Relaxed structures: La16SiSb11Bi4

A second Si atom was put on Sb sites at different distances from the first, in Si-doped La4Sb3Bi. All runs used one cell of 32 atoms, in which the atoms and the lattice relaxed.

La16SiSb11Bi4 (I-42m), relaxed in r2SCAN:
{"group": "I-42m", "cell": {"a": 9.291, "c": 26.27}, "sites": [["Bi", "8i", 0.2499, 0.2499, 0.875], ["La", "4e", 0, 0, 0.1248], ["La", "4e", 0, 0, 0.379], ["La", "8h", 0, 0.5, 0.1248], ["La", "8i", 0.2437, 0.2437, 0.5011], ["La", "8i", 0.25, 0.25, 0.7488], ["Sb", "2a", 0, 0, 0], ["Sb", "4c", 0, 0.5, 0], ["Sb", "4d", 0, 0.5, 0.25], ["Sb", "4e", 0, 0, 0.2513], ["Sb", "8i", 0.2499, 0.2499, 0.125], ["Si", "2b", 0, 0, 0.5]]}

La16SiSb11Bi4 (I-42m), relaxed in PBEsol:
{"group": "I-42m", "cell": {"a": 9.135, "c": 25.828}, "sites": [["Bi", "8i", 0.2499, 0.2499, 0.875], ["La", "4e", 0, 0, 0.1252], ["La", "4e", 0, 0, 0.3787], ["La", "8h", 0, 0.5, 0.1248], ["La", "8i", 0.2443, 0.2443, 0.5011], ["La", "8i", 0.25, 0.25, 0.7488], ["Sb", "2a", 0, 0, 0], ["Sb", "4c", 0, 0.5, 0], ["Sb", "4d", 0, 0.5, 0.25], ["Sb", "4e", 0, 0, 0.2516], ["Sb", "8i", 0.2499, 0.2499, 0.125], ["Si", "2b", 0, 0, 0.5]]}

La16SiSb11Bi4 (I-42m), relaxed in r2SCAN+rVV10:
{"group": "I-42m", "cell": {"a": 9.247, "c": 26.146}, "sites": [["Bi", "8i", 0.2499, 0.2499, 0.8749], ["La", "4e", 0, 0, 0.1249], ["La", "4e", 0, 0, 0.3789], ["La", "8h", 0, 0.5, 0.1248], ["La", "8i", 0.2439, 0.2439, 0.501], ["La", "8i", 0.25, 0.25, 0.7489], ["Sb", "2a", 0, 0, 0], ["Sb", "4c", 0, 0.5, 0], ["Sb", "4d", 0, 0.5, 0.25], ["Sb", "4e", 0, 0, 0.2514], ["Sb", "8i", 0.2498, 0.2498, 0.125], ["Si", "2b", 0, 0, 0.5]]}

La8SiSb5Bi2 (Ibam), close pair, relaxed in r2SCAN:
{"group": "Ibam", "cell": {"a": 9.273, "b": 26.207, "c": 9.249}, "sites": [["Bi", "8j", 0.2497, 0.375, 0], ["La", "8g", 0, 0.121, 0.25], ["La", "8g", 0, 0.3751, 0.25], ["La", "8j", 0.2395, 0.0011, 0], ["La", "8j", 0.2499, 0.2488, 0], ["Sb", "4b", 0, 0.5, 0.25], ["Sb", "8g", 0, 0.2486, 0.25], ["Sb", "8j", 0.2496, 0.375, 0.5], ["Si", "4a", 0, 0, 0.25]]}

La8SiSb5Bi2 (Ibam), close pair, relaxed in PBEsol:
{"group": "Ibam", "cell": {"a": 9.117, "b": 25.755, "c": 9.095}, "sites": [["Bi", "8j", 0.2498, 0.125, 0.5], ["La", "8g", 0, 0.1252, 0.25], ["La", "8g", 0, 0.3787, 0.25], ["La", "8j", 0.24, 0.4989, 0.5], ["La", "8j", 0.25, 0.2513, 0.5], ["Sb", "4a", 0, 0, 0.25], ["Sb", "8g", 0, 0.2517, 0.25], ["Sb", "8j", 0.2497, 0.125, 0], ["Si", "4b", 0, 0.5, 0.25]]}

La8SiSb5Bi2 (Fmmm), middle pair, relaxed in r2SCAN:
{"group": "Fmmm", "cell": {"a": 13.102, "b": 13.102, "c": 26.197}, "sites": [["Bi", "8c", 0, 0.25, 0.25], ["Bi", "8g", 0.25, 0, 0.5], ["La", "4a", 0, 0, 0], ["La", "4b", 0, 0, 0.5], ["La", "8e", 0.25, 0.25, 0], ["La", "8f", 0.25, 0.25, 0.25], ["La", "8i", 0, 0, 0.2465], ["La", "16m", 0, 0.2443, 0.1238], ["La", "16n", 0.2444, 0, 0.1261], ["Sb", "8d", 0.25, 0, 0.25], ["Sb", "8h", 0, 0.2499, 0.5], ["Sb", "8i", 0, 0, 0.3737], ["Sb", "16j", 0.25, 0.25, 0.125], ["Si", "8i", 0, 0, 0.1239]]}

La8SiSb5Bi2 (Fmmm), middle pair, relaxed in PBEsol:
{"group": "Fmmm", "cell": {"a": 12.878, "b": 12.878, "c": 25.755}, "sites": [["Bi", "8c", 0, 0.25, 0.25], ["Bi", "8g", 0.25, 0, 0.5], ["La", "4a", 0, 0, 0], ["La", "4b", 0, 0, 0.5], ["La", "8e", 0.25, 0.25, 0], ["La", "8f", 0.25, 0.25, 0.25], ["La", "8i", 0, 0, 0.2464], ["La", "16m", 0, 0.2446, 0.1238], ["La", "16n", 0.2447, 0, 0.1262], ["Sb", "8d", 0.25, 0, 0.25], ["Sb", "8h", 0, 0.2499, 0.5], ["Sb", "8i", 0, 0, 0.3735], ["Sb", "16j", 0.25, 0.25, 0.125], ["Si", "8i", 0, 0, 0.1235]]}

La8SiSb5Bi2 (I-42d), far pair, relaxed in r2SCAN:
{"group": "I-42d", "cell": {"a": 9.263, "c": 26.197}, "sites": [["Bi", "8d", 0.2498, 0.75, 0.125], ["La", "8c", 0, 0, 0.1251], ["La", "8c", 0, 0, 0.3786], ["La", "16e", 0.244, 0.2441, 0.5011], ["Sb", "4a", 0, 0, 0], ["Sb", "8c", 0, 0, 0.2514], ["Sb", "8d", 0.2497, 0.25, 0.125], ["Si", "4b", 0, 0, 0.5]]}

La8SiSb5Bi2 (I-42d), far pair, relaxed in PBEsol:
{"group": "I-42d", "cell": {"a": 9.105, "c": 25.753}, "sites": [["Bi", "8d", 0.2498, 0.75, 0.125], ["La", "8c", 0, 0, 0.1254], ["La", "8c", 0, 0, 0.3785], ["La", "16e", 0.2444, 0.2444, 0.5012], ["Sb", "4a", 0, 0, 0], ["Sb", "8c", 0, 0, 0.2517], ["Sb", "8d", 0.2497, 0.25, 0.125], ["Si", "4b", 0, 0, 0.5]]}

La8SiSb5Bi2 (I-42d), far pair, relaxed in r2SCAN+rVV10:
{"group": "I-42d", "cell": {"a": 9.219, "c": 26.073}, "sites": [["Bi", "8d", 0.2498, 0.75, 0.125], ["La", "8c", 0, 0, 0.1252], ["La", "8c", 0, 0, 0.3785], ["La", "16e", 0.2442, 0.2442, 0.5011], ["Sb", "4a", 0, 0, 0], ["Sb", "8c", 0, 0, 0.2514], ["Sb", "8d", 0.2497, 0.25, 0.125], ["Si", "4b", 0, 0, 0.5]]}
